Relaxed structures: CuAlTe2

In CuAlTe2, one Cu atom in 10 was replaced by Ga or Sn. All runs used one cell of 40 atoms, in which the atoms and the lattice relaxed.

CuAlTe2 (started in I-42d), relaxed in SCAN0 (VASP):
{"group": "I-4", "cell": {"a": 6.002, "c": 11.944}, "sites": [["Al", "2b", 0, 0, 0.5], ["Al", "2d", 0, 0.5, 0.75], ["Cu", "2a", 0, 0, 0], ["Cu", "2c", 0, 0.5, 0.25], ["Te", "8g", 0.2442, 0.2499, 0.125]]}

Ga substituting for Cu in CuAlTe2 (I-42d), 1 in 10, relaxed in r2SCAN (our DFT code):
{"group": "I-4", "cell": {"a": 13.641, "c": 12.074}, "sites": [["Al", "2b", 0, 0, 0.5], ["Al", "2d", 0, 0.5, 0.75], ["Al", "8g", 0.0972, 0.6949, 0.9999], ["Al", "8g", 0.1015, 0.2046, 0.2549], ["Cu", "2c", 0, 0.5, 0.25], ["Cu", "8g", 0.0996, 0.2051, 0.7424], ["Cu", "8g", 0.103, 0.7015, 0.5013], ["Ga", "2a", 0, 0, 0], ["Te", "8g", 0.0427, 0.3529, 0.3788], ["Te", "8g", 0.05, 0.8478, 0.6246], ["Te", "8g", 0.0549, 0.3484, 0.8729], ["Te", "8g", 0.0581, 0.8337, 0.1429], ["Te", "8g", 0.2493, 0.7496, 0.8781]]}

Ga substituting for Cu in CuAlTe2 (I-42d), 1 in 10, relaxed in PBEsol (our DFT code):
{"group": "I-4", "cell": {"a": 13.52, "c": 12.026}, "sites": [["Al", "2b", 0, 0, 0.5], ["Al", "2d", 0, 0.5, 0.75], ["Al", "8g", 0.0971, 0.6951, 0.9997], ["Al", "8g", 0.1023, 0.2047, 0.2555], ["Cu", "2c", 0, 0.5, 0.25], ["Cu", "8g", 0.0995, 0.205, 0.7427], ["Cu", "8g", 0.1029, 0.7012, 0.5009], ["Ga", "2a", 0, 0, 0], ["Te", "8g", 0.0412, 0.3539, 0.3785], ["Te", "8g", 0.049, 0.8458, 0.6242], ["Te", "8g", 0.0568, 0.3476, 0.8729], ["Te", "8g", 0.0584, 0.8359, 0.143], ["Te", "8g", 0.2486, 0.2489, 0.622]]}

Ga substituting for Cu in CuAlTe2 (I-42d), 1 in 10, relaxed in HSE06 (VASP):
{"group": "I-4", "cell": {"a": 13.706, "c": 12.053}, "sites": [["Al", "2b", 0, 0, 0.5], ["Al", "2d", 0, 0.5, 0.75], ["Al", "8g", 0.0977, 0.6944, 0.9996], ["Al", "8g", 0.1014, 0.2046, 0.2546], ["Cu", "2c", 0, 0.5, 0.25], ["Cu", "8g", 0.0992, 0.2048, 0.743], ["Cu", "8g", 0.1032, 0.7019, 0.5013], ["Ga", "2a", 0, 0, 0], ["Te", "8g", 0.044, 0.3518, 0.3788], ["Te", "8g", 0.0509, 0.8498, 0.6248], ["Te", "8g", 0.0532, 0.3495, 0.8731], ["Te", "8g", 0.0573, 0.832, 0.1423], ["Te", "8g", 0.2478, 0.7501, 0.8775]]}

Sn substituting for Cu in CuAlTe2 (I-42d), 1 in 10, relaxed in r2SCAN (our DFT code):
{"group": "I-4", "cell": {"a": 13.669, "c": 12.112}, "sites": [["Al", "2b", 0, 0, 0.5], ["Al", "2d", 0, 0.5, 0.75], ["Al", "8g", 0.0972, 0.6933, 0.9981], ["Al", "8g", 0.1039, 0.2047, 0.2568], ["Cu", "2c", 0, 0.5, 0.25], ["Cu", "8g", 0.0994, 0.207, 0.7411], ["Cu", "8g", 0.1024, 0.7016, 0.5013], ["Sn", "2a", 0, 0, 0], ["Te", "8g", 0.0426, 0.3535, 0.3787], ["Te", "8g", 0.0491, 0.8475, 0.6242], ["Te", "8g", 0.0556, 0.3486, 0.873], ["Te", "8g", 0.06, 0.8297, 0.1468], ["Te", "8g", 0.2495, 0.2504, 0.6208]]}

Sn substituting for Cu in CuAlTe2 (I-42d), 1 in 10, relaxed in PBEsol (our DFT code):
{"group": "I-4", "cell": {"a": 13.569, "c": 12.062}, "sites": [["Al", "2b", 0, 0, 0.5], ["Al", "2d", 0, 0.5, 0.75], ["Al", "8g", 0.0972, 0.6932, 0.9977], ["Al", "8g", 0.1051, 0.205, 0.2577], ["Cu", "2c", 0, 0.5, 0.25], ["Cu", "8g", 0.099, 0.2066, 0.7416], ["Cu", "8g", 0.1024, 0.7011, 0.501], ["Sn", "2a", 0, 0, 0], ["Te", "8g", 0.041, 0.355, 0.3787], ["Te", "8g", 0.0479, 0.8455, 0.6234], ["Te", "8g", 0.0574, 0.3474, 0.8731], ["Te", "8g", 0.0605, 0.8306, 0.1474], ["Te", "8g", 0.2478, 0.2485, 0.6209]]}

Sn substituting for Cu in CuAlTe2 (I-42d), 1 in 10, relaxed in HSE06 (VASP):
{"group": "I-4", "cell": {"a": 13.731, "c": 12.092}, "sites": [["Al", "2b", 0, 0, 0.5], ["Al", "2d", 0, 0.5, 0.75], ["Al", "8g", 0.0978, 0.693, 0.9976], ["Al", "8g", 0.1039, 0.2046, 0.2564], ["Cu", "2c", 0, 0.5, 0.25], ["Cu", "8g", 0.0988, 0.2065, 0.7421], ["Cu", "8g", 0.1024, 0.702, 0.5012], ["Sn", "2a", 0, 0, 0], ["Te", "8g", 0.0442, 0.3525, 0.3786], ["Te", "8g", 0.0499, 0.8495, 0.6245], ["Te", "8g", 0.0538, 0.3495, 0.8733], ["Te", "8g", 0.0588, 0.829, 0.1452], ["Te", "8g", 0.2484, 0.7497, 0.8783]]}
